Relaxed structures: Nb

In pure Nb, every Nb atom was replaced by V, Mo or Ta. Each began in the structure of Nb, and the atoms and the lattice relaxed within its symmetry.

Nb (Im-3m), relaxed in r2SCAN (VASP):
{"group": "Im-3m", "cell": {"a": 3.32}, "sites": [["Nb", "2a", 0, 0, 0]]}

V (Im-3m), relaxed in PBE (VASP):
{"group": "Im-3m", "cell": {"a": 2.998}, "sites": [["V", "2a", 0, 0, 0]]}

Mo (Im-3m), relaxed in PBE (VASP):
{"group": "Im-3m", "cell": {"a": 3.163}, "sites": [["Mo", "2a", 0, 0, 0]]}
